Relaxed structures: BiNbO4

In BiNbO4, one Nb atom in 4 (site 1 of 2) was replaced by Sc, Pt or Au. All runs used one cell of 24 atoms, in which the atoms and the lattice relaxed.

BiNbO4 (P-1), relaxed in HSE03:
{"group": "P-1", "cell": {"a": 5.533, "b": 7.653, "c": 8.0, "alpha": 102.02, "beta": 90.3, "gamma": 92.86}, "sites": [["Bi", "2i", 0.2164, 0.1631, 0.8702], ["Bi", "2i", 0.2666, 0.1215, 0.3685], ["Nb", "2i", 0.2545, 0.6725, 0.8218], ["Nb", "2i", 0.277, 0.6561, 0.3215], ["O", "2i", 0.0389, 0.8441, 0.3483], ["O", "2i", 0.0587, 0.8922, 0.8215], ["O", "2i", 0.0615, 0.4565, 0.2806], ["O", "2i", 0.203, 0.6704, 0.0454], ["O", "2i", 0.3392, 0.6808, 0.5498], ["O", "2i", 0.4228, 0.4488, 0.7701], ["O", "2i", 0.4616, 0.1725, 0.1425], ["O", "2i", 0.4964, 0.1045, 0.6801]]}

Sc substituting for Nb (site 1 of 2) in BiNbO4 (P-1), 1 in 4, relaxed in r2SCAN:
24
Lattice="5.4433 -0.2358 0.092 0.0524 7.6669 -0.1975 0.067 1.5393 7.6601" pbc="T T T"
O 4.448 2.401 0.429
O 3.233 6.29 0.604
Bi 1.244 1.499 0.994
O 0.475 7.207 1.195
Sc 1.398 5.377 1.29
O 2.33 3.599 1.65
O 5.048 4.517 2.266
O 2.736 1.17 2.545
Nb 3.962 3.054 2.472
Bi 4.217 7.113 2.63
O 5.295 1.61 2.856
O 2.008 5.815 3.352
O 3.486 3.246 4.309
O 0.164 7.307 4.646
Bi 1.558 1.884 4.744
Nb 1.574 5.949 5.113
O 2.782 7.761 5.216
O 0.528 4.375 5.363
O 3.288 5.436 6.084
Nb 4.168 3.575 6.32
O 5.145 1.746 6.365
O 2.595 2.622 6.627
Bi 4.407 7.474 6.555
O 0.665 6.617 7.031

Sc substituting for Nb (site 1 of 2) in BiNbO4 (P-1), 1 in 4, relaxed in PBEsol:
24
Lattice="5.4014 -0.2384 0.0617 0.0505 7.6701 -0.2569 0.0221 1.4783 7.5611" pbc="T T T"
O 4.496 2.433 0.396
O 3.107 6.296 0.582
Bi 1.188 1.432 0.902
O 0.303 7.12 0.95
Sc 1.351 5.313 1.257
O 2.269 3.524 1.547
O 4.953 4.52 2.213
Nb 3.92 3.005 2.373
O 2.687 1.118 2.5
Bi 4.112 7.053 2.558
O 5.25 1.577 2.801
O 1.977 5.834 3.235
O 3.438 3.225 4.208
Bi 1.505 1.808 4.626
O 0.208 7.346 4.569
Nb 1.554 5.923 5.035
O 2.782 7.716 5.113
O 0.511 4.336 5.213
O 3.236 5.397 5.974
O 5.117 1.769 6.244
Nb 4.112 3.582 6.162
O 2.579 2.595 6.541
Bi 4.403 7.519 6.502
O 0.632 6.479 6.891

Sc substituting for Nb (site 1 of 2) in BiNbO4 (P-1), 1 in 4, relaxed in r2SCAN+D3(BJ)-ATM:
24
Lattice="5.4317 -0.2369 0.0915 0.0498 7.644 -0.2032 0.0659 1.5281 7.6271" pbc="T T T"
O 4.444 2.398 0.432
O 3.217 6.274 0.598
Bi 1.236 1.495 0.975
O 0.459 7.184 1.169
Sc 1.391 5.362 1.281
O 2.318 3.585 1.635
O 5.028 4.518 2.263
O 2.722 1.164 2.537
Nb 3.952 3.045 2.456
Bi 4.2 7.082 2.619
O 5.284 1.61 2.855
O 2.011 5.796 3.327
O 3.47 3.243 4.293
O 0.17 7.283 4.619
Bi 1.547 1.869 4.706
Nb 1.574 5.921 5.088
O 2.782 7.73 5.183
O 0.532 4.344 5.329
O 3.283 5.416 6.064
O 5.137 1.733 6.34
Nb 4.159 3.552 6.288
Bi 4.397 7.443 6.526
O 2.594 2.597 6.606
O 0.661 6.577 6.994

Sc substituting for Nb (site 1 of 2) in BiNbO4 (P-1), 1 in 4, relaxed in HSE03:
24
Lattice="5.4327 -0.2366 0.0934 0.0505 7.6569 -0.1888 0.0684 1.5466 7.6842" pbc="T T T"
O 4.423 2.39 0.413
O 3.253 6.26 0.59
Bi 1.252 1.501 1.027
O 0.506 7.2 1.243
Sc 1.397 5.367 1.293
O 2.337 3.599 1.672
O 5.054 4.469 2.263
O 2.75 1.171 2.538
Nb 3.951 3.038 2.489
Bi 4.23 7.119 2.632
O 5.28 1.59 2.843
O 1.982 5.809 3.392
O 3.497 3.226 4.317
O 0.132 7.292 4.678
Bi 1.567 1.908 4.805
Nb 1.559 5.96 5.129
O 2.756 7.763 5.263
O 0.519 4.395 5.404
O 3.277 5.436 6.091
Nb 4.161 3.595 6.347
O 5.119 1.741 6.385
O 2.583 2.651 6.63
Bi 4.389 7.471 6.565
O 0.645 6.652 7.058

Sc substituting for Nb (site 1 of 2) in BiNbO4 (P-1), 1 in 4, relaxed in HSE06:
24
Lattice="5.4301 -0.2373 0.0938 0.0493 7.6503 -0.1872 0.0689 1.5468 7.6843" pbc="T T T"
O 4.417 2.387 0.414
O 3.252 6.253 0.588
Bi 1.253 1.501 1.028
O 0.506 7.195 1.244
Sc 1.396 5.363 1.292
O 2.335 3.597 1.676
O 5.052 4.463 2.263
O 2.747 1.17 2.537
Nb 3.949 3.035 2.491
Bi 4.23 7.116 2.633
O 5.276 1.585 2.841
O 1.978 5.805 3.394
O 3.496 3.223 4.318
O 0.129 7.286 4.681
Bi 1.567 1.91 4.81
Nb 1.557 5.957 5.13
O 2.754 7.759 5.266
O 0.52 4.391 5.406
O 3.278 5.435 6.092
Nb 4.16 3.591 6.349
O 5.116 1.738 6.386
O 2.581 2.649 6.628
Bi 4.386 7.463 6.565
O 0.643 6.648 7.06

Pt substituting for Nb (site 1 of 2) in BiNbO4 (P-1), 1 in 4, relaxed in r2SCAN:
24
Lattice="5.5291 -0.2731 0.0491 -0.0004 7.6527 -0.0553 0.0039 1.6761 7.5618" pbc="T T T"
O 4.455 2.357 0.401
Bi 1.181 1.469 0.883
O 3.052 6.373 0.973
O 0.322 7.105 1.246
Pt 1.4 5.448 1.451
O 2.334 3.687 1.621
O 5.231 4.354 2.14
Nb 3.986 3.013 2.357
O 2.706 1.227 2.459
O 5.279 1.485 2.755
Bi 4.073 7.201 2.904
O 1.901 5.833 3.351
O 3.595 3.237 4.196
Bi 1.481 1.877 4.669
O 0.225 7.524 4.778
O 2.834 7.832 5.07
Nb 1.534 6.082 5.198
O 0.366 4.633 5.397
O 3.21 5.4 5.931
Nb 4.117 3.62 6.171
O 5.206 1.923 6.278
O 2.543 2.623 6.55
Bi 4.415 7.605 6.742
O 0.946 6.761 7.145

Pt substituting for Nb (site 1 of 2) in BiNbO4 (P-1), 1 in 4, relaxed in PBEsol:
24
Lattice="5.5121 -0.2755 0.0447 -0.0041 7.6374 -0.0823 -0.0038 1.6457 7.5054" pbc="T T T"
O 4.471 2.365 0.395
Bi 1.157 1.463 0.841
O 3.032 6.331 0.945
O 0.303 7.065 1.206
Pt 1.384 5.418 1.426
O 2.304 3.656 1.585
O 5.21 4.335 2.12
Nb 3.965 2.989 2.316
O 2.696 1.23 2.431
O 5.258 1.483 2.762
Bi 4.041 7.173 2.884
O 1.901 5.798 3.303
O 3.554 3.235 4.161
Bi 1.461 1.867 4.602
O 0.217 7.483 4.701
O 2.819 7.791 4.988
Nb 1.528 6.057 5.16
O 0.368 4.589 5.323
O 3.215 5.391 5.889
Nb 4.107 3.595 6.094
O 5.197 1.915 6.224
O 2.536 2.606 6.515
Bi 4.395 7.562 6.677
O 0.931 6.696 7.066

Pt substituting for Nb (site 1 of 2) in BiNbO4 (P-1), 1 in 4, relaxed in r2SCAN+D3(BJ)-ATM:
24
Lattice="5.5149 -0.2704 0.0488 0.002 7.6235 -0.0583 0.004 1.6666 7.5441" pbc="T T T"
O 4.453 2.355 0.404
Bi 1.181 1.47 0.873
O 3.044 6.347 0.961
O 0.318 7.081 1.234
Pt 1.394 5.425 1.443
O 2.32 3.665 1.615
O 5.211 4.351 2.142
Nb 3.976 3 2.354
O 2.701 1.219 2.451
O 5.27 1.487 2.759
Bi 4.068 7.163 2.895
O 1.905 5.81 3.337
O 3.574 3.234 4.19
Bi 1.473 1.876 4.651
O 0.224 7.49 4.762
O 2.831 7.803 5.052
Nb 1.534 6.057 5.183
O 0.375 4.599 5.373
O 3.212 5.389 5.927
Nb 4.112 3.603 6.155
O 5.196 1.913 6.263
O 2.54 2.608 6.542
Bi 4.401 7.566 6.725
O 0.936 6.724 7.123

Au substituting for Nb (site 1 of 2) in BiNbO4 (P-1), 1 in 4, relaxed in r2SCAN:
24
Lattice="5.5673 -0.262 0.0441 0.0154 7.654 -0.0372 0.0004 1.6951 7.6144" pbc="T T T"
O 4.477 2.382 0.386
Bi 1.197 1.461 0.895
O 3.069 6.385 1.034
O 0.363 7.117 1.286
Au 1.42 5.44 1.496
O 2.328 3.657 1.645
O 5.248 4.369 2.157
Nb 4.036 2.996 2.4
O 2.737 1.243 2.454
O 5.325 1.521 2.741
Bi 4.048 7.188 2.967
O 1.95 5.862 3.395
O 3.643 3.239 4.217
Bi 1.485 1.886 4.719
O 0.257 7.558 4.856
O 2.878 7.854 5.063
Nb 1.54 6.108 5.277
O 0.353 4.685 5.439
O 3.219 5.4 5.939
Nb 4.147 3.638 6.226
O 5.257 1.97 6.316
O 2.57 2.63 6.586
Bi 4.442 7.637 6.774
O 1.01 6.82 7.188

Au substituting for Nb (site 1 of 2) in BiNbO4 (P-1), 1 in 4, relaxed in PBEsol:
24
Lattice="5.5402 -0.2546 0.0374 0.0251 7.6341 -0.0885 -0.0087 1.6394 7.5534" pbc="T T T"
O 4.509 2.413 0.375
Bi 1.176 1.457 0.847
O 3.058 6.293 0.961
O 0.352 7.074 1.224
Au 1.397 5.39 1.455
O 2.28 3.594 1.605
O 5.201 4.374 2.156
O 2.736 1.229 2.407
Nb 4.011 2.967 2.36
O 5.304 1.528 2.748
Bi 4.041 7.133 2.892
O 1.976 5.81 3.326
O 3.581 3.227 4.181
Bi 1.472 1.877 4.647
O 0.25 7.489 4.745
O 2.852 7.801 4.974
Nb 1.535 6.07 5.212
O 0.364 4.617 5.326
O 3.236 5.398 5.889
Nb 4.144 3.619 6.14
O 5.253 1.962 6.248
O 2.57 2.617 6.547
Bi 4.419 7.588 6.671
O 0.964 6.7 7.091

Au substituting for Nb (site 1 of 2) in BiNbO4 (P-1), 1 in 4, relaxed in r2SCAN+D3(BJ)-ATM:
24
Lattice="5.5555 -0.2606 0.0437 0.016 7.6262 -0.0389 0.0001 1.6871 7.5873" pbc="T T T"
O 4.477 2.385 0.387
Bi 1.196 1.462 0.88
O 3.062 6.356 1.02
O 0.36 7.094 1.276
Au 1.414 5.419 1.491
O 2.315 3.636 1.64
O 5.231 4.367 2.163
O 2.732 1.234 2.442
Nb 4.027 2.982 2.391
O 5.316 1.52 2.744
Bi 4.046 7.153 2.957
O 1.955 5.839 3.379
O 3.621 3.231 4.207
Bi 1.477 1.888 4.693
O 0.254 7.527 4.826
O 2.87 7.83 5.045
Nb 1.535 6.088 5.262
O 0.359 4.653 5.406
O 3.224 5.39 5.918
Nb 4.142 3.624 6.2
O 5.249 1.961 6.294
O 2.567 2.619 6.573
Bi 4.424 7.601 6.751
O 1.005 6.775 7.162

Au substituting for Nb (site 1 of 2) in BiNbO4 (P-1), 1 in 4, relaxed in HSE03:
24
Lattice="5.5587 -0.2673 0.0447 0.0084 7.6595 -0.0345 -0.0002 1.699 7.6115" pbc="T T T"
O 4.44 2.363 0.375
Bi 1.183 1.445 0.918
O 3.049 6.398 1.058
O 0.369 7.106 1.295
Au 1.419 5.446 1.499
O 2.343 3.689 1.653
O 5.255 4.333 2.126
Nb 4.025 3 2.389
O 2.723 1.251 2.46
O 5.305 1.503 2.709
Bi 4.019 7.215 2.968
O 1.907 5.871 3.401
O 3.667 3.229 4.2
Bi 1.496 1.871 4.731
O 0.254 7.573 4.885
O 2.871 7.85 5.061
Nb 1.536 6.109 5.27
O 0.338 4.722 5.465
O 3.188 5.379 5.925
Nb 4.13 3.637 6.225
O 5.245 1.974 6.317
O 2.566 2.628 6.559
Bi 4.454 7.65 6.766
O 1.021 6.853 7.202

Au substituting for Nb (site 1 of 2) in BiNbO4 (P-1), 1 in 4, relaxed in HSE06:
24
Lattice="5.5565 -0.2677 0.0451 0.0075 7.6541 -0.0288 0.0005 1.7034 7.6117" pbc="T T T"
O 4.431 2.358 0.377
Bi 1.182 1.443 0.921
O 3.045 6.403 1.064
O 0.368 7.102 1.299
Au 1.419 5.447 1.502
O 2.346 3.693 1.657
O 5.257 4.327 2.124
Nb 4.023 3 2.391
O 2.719 1.253 2.464
O 5.301 1.498 2.706
Bi 4.017 7.214 2.975
O 1.9 5.871 3.405
O 3.671 3.228 4.201
Bi 1.496 1.872 4.732
O 0.254 7.574 4.894
O 2.872 7.849 5.065
Nb 1.536 6.108 5.273
O 0.338 4.724 5.473
O 3.187 5.376 5.925
Nb 4.127 3.635 6.229
O 5.242 1.974 6.321
O 2.564 2.627 6.558
Bi 4.453 7.646 6.772
O 1.026 6.858 7.208
